Relaxed structures: Hf2ZrTiO8

One point defect at a time was put into Hf2ZrTiO8: Hf vacancy (site 1 of 2); Hf vacancy (site 2 of 2); Zr-on-Hf antisite (site 2 of 2). The perfect cell has 24 atoms. Its lattice was held, and the atoms relaxed.

Hf2ZrTiO8 (Pm), relaxed in PBEsol (Quantum ESPRESSO):
{"group": "Pm", "cell": {"a": 5.518, "b": 3.283, "c": 6.387, "beta": 94.07}, "sites": [["Hf", "1a", 0.7578, 0, 0.1161], ["Hf", "1b", 0.7352, 0.5, 0.6075], ["O", "1a", 0.0309, 0, 0.6614], ["O", "1a", 0.1611, 0, 0.1107], ["O", "1a", 0.5226, 0, 0.8247], ["O", "1a", 0.6105, 0, 0.4247], ["O", "1b", 0.343, 0.5, 0.5562], ["O", "1b", 0.5183, 0.5, 0.1321], ["O", "1b", 0.8782, 0.5, 0.9197], ["O", "1b", 0.9516, 0.5, 0.3433], ["Ti", "1a", 0.2349, 0, 0.412], ["Zr", "1b", 0.256, 0.5, 0.8915]]}

A neutral Hf vacancy (site 1 of 2) in Hf2ZrTiO8 (Pm), 24-atom cell, spin-polarized, relaxed in PBEsol (Quantum ESPRESSO):
23
Lattice="-5.5142 -3.283 0.1951 5.5142 -3.283 -0.1951 -0.2282 3.283 6.3827" pbc="T T T"
O 0.687 -3.424 0.527
Zr 4.123 -3.302 0.548
Zr -1.391 -3.264 0.743
O -4.827 -3.142 0.723
O 2.648 -1.641 1.081
O -2.834 -1.641 1.234
O -0.248 -1.641 2.022
O -0.119 -4.924 2.256
Hf 1.399 -3.28 2.486
Hf 1.399 -0.003 2.486
O -1.969 -3.346 2.836
O -1.969 0.063 2.836
Ti 4.189 -1.641 3.626
O -3.386 -1.641 3.746
Ti -1.404 -1.641 3.724
O 2.096 -1.641 3.653
O 0.028 -3.063 4.109
O 0.028 -0.22 4.109
Hf 0.975 -1.641 5.533
O 2.351 -0.031 5.558
O -1.218 -1.641 5.733
O -1.268 1.641 5.675
O -3.163 0.031 5.753

A neutral Zr-on-Hf antisite (site 2 of 2) in Hf2ZrTiO8 (Pm), 24-atom cell, relaxed in PBEsol (Quantum ESPRESSO):
24
Lattice="-5.5142 -3.283 0.1951 5.5142 -3.283 -0.1951 -0.2282 3.283 6.3827" pbc="T T T"
O 0.656 -3.283 0.484
Zr 4.074 -3.283 0.545
O -4.868 -3.283 0.68
Zr -1.432 -3.283 0.746
O 2.592 -1.644 1.026
O -2.922 -1.639 1.222
O -0.253 -4.911 2.164
O -0.253 -1.655 2.164
Zr 1.375 0 2.447
Hf 1.37 -3.283 2.451
O -1.99 -3.283 2.906
O -1.988 0 2.895
O 2.021 -1.65 3.601
Ti 4.085 -1.642 3.603
O -3.493 -1.633 3.796
Ti -1.429 -1.641 3.798
O 0.12 -3.283 4.185
O 0.115 0 4.185
O 2.458 0 5.442
Hf 1.134 -1.642 5.594
O -3.057 0 5.649
Hf 1.134 1.642 5.594
O -1.093 -1.64 5.707
O -1.093 1.64 5.707
